Relaxed structures: Mg2CdZnS4

The amount of Cl in Mg2CdZnS4 was varied, by putting it in place of one S atom (next to 3 Cd and 3 Mg) in cells of 32 and 8 atoms. In each cell the atoms and the lattice relaxed.

Mg2CdZnS4 (R-3m), relaxed in rSCAN (VASP):
{"group": "R-3m", "cell": {"a": 3.695, "c": 36.267}, "sites": [["Cd", "3b", 0, 0, 0.5], ["Mg", "6c", 0, 0, 0.2527], ["S", "6c", 0, 0, 0.1212], ["S", "6c", 0, 0, 0.3725], ["Zn", "3a", 0, 0, 0]]}

Cl substituting for S (next to 3 Cd and 3 Mg) in Mg2CdZnS4 (R-3m), 6.25% Cl, relaxed in PBEsol (VASP):
{"group": "R3m", "cell": {"a": 7.39, "c": 36.153}, "sites": [["Cd", "3a", 0, 0, 0.5], ["Cd", "9b", 0.0163, 0.5081, 0.5024], ["Cl", "3a", 0, 0, 0.1186], ["Mg", "3a", 0, 0, 0.253], ["Mg", "3a", 0, 0, 0.7466], ["Mg", "9b", 0.003, 0.5015, 0.2537], ["Mg", "9b", 0.1723, 0.3447, 0.0784], ["S", "3a", 0, 0, 0.3716], ["S", "3a", 0, 0, 0.6276], ["S", "3a", 0, 0, 0.8817], ["S", "9b", 0.0023, 0.5012, 0.8776], ["S", "9b", 0.1671, 0.3342, 0.9611], ["S", "9b", 0.1673, 0.3345, 0.4551], ["S", "9b", 0.1674, 0.3349, 0.7061], ["Zn", "3a", 0, 0, 0.9997], ["Zn", "9b", 0.1671, 0.3341, 0.3326]]}

Cl substituting for S (next to 3 Cd and 3 Mg) in Mg2CdZnS4 (R-3m), 6.25% Cl, relaxed in rSCAN (VASP):
{"group": "R3m", "cell": {"a": 7.419, "c": 36.377}, "sites": [["Cd", "3a", 0, 0, 0.5], ["Cd", "9b", 0.0155, 0.5078, 0.5024], ["Cl", "3a", 0, 0, 0.1185], ["Mg", "3a", 0, 0, 0.253], ["Mg", "3a", 0, 0, 0.7468], ["Mg", "9b", 0.0024, 0.5012, 0.2536], ["Mg", "9b", 0.1727, 0.3454, 0.0783], ["S", "3a", 0, 0, 0.372], ["S", "3a", 0, 0, 0.6272], ["S", "3a", 0, 0, 0.8817], ["S", "9b", 0.0021, 0.501, 0.8781], ["S", "9b", 0.1671, 0.3342, 0.9608], ["S", "9b", 0.1671, 0.3343, 0.4548], ["S", "9b", 0.1674, 0.3349, 0.7065], ["Zn", "3a", 0, 0, 0.9997], ["Zn", "9b", 0.1672, 0.3344, 0.3325]]}

Cl substituting for S (next to 3 Cd and 3 Mg) in Mg2CdZnS4 (R-3m), 25% Cl, spin-polarized, relaxed in PBEsol (VASP):
8
Lattice="1.8114 3.1375 0 -1.8114 3.1375 0 0 -2.0916 14.2288" pbc="T T T"
Zn 0 0 0.121
S 0 2.092 1.516
Mg 0 4.183 3.055
S 0 0 4.528
Cd 0 2.092 6.238
Cl 0 4.183 10.022
Mg 0 0 11.408
S 0 2.092 12.912

Cl substituting for S (next to 3 Cd and 3 Mg) in Mg2CdZnS4 (R-3m), 25% Cl, spin-polarized, relaxed in rSCAN (VASP):
8
Lattice="1.8201 3.1526 0 -1.8201 3.1526 0 0 -2.1017 14.3156" pbc="T T T"
Zn 0 0 0.123
S 0 2.102 1.532
Mg 0 4.203 3.074
S 0 0 4.533
Cd 0 2.102 6.272
Cl 0 4.203 10.108
Mg 0 0 11.484
S 0 2.102 12.978
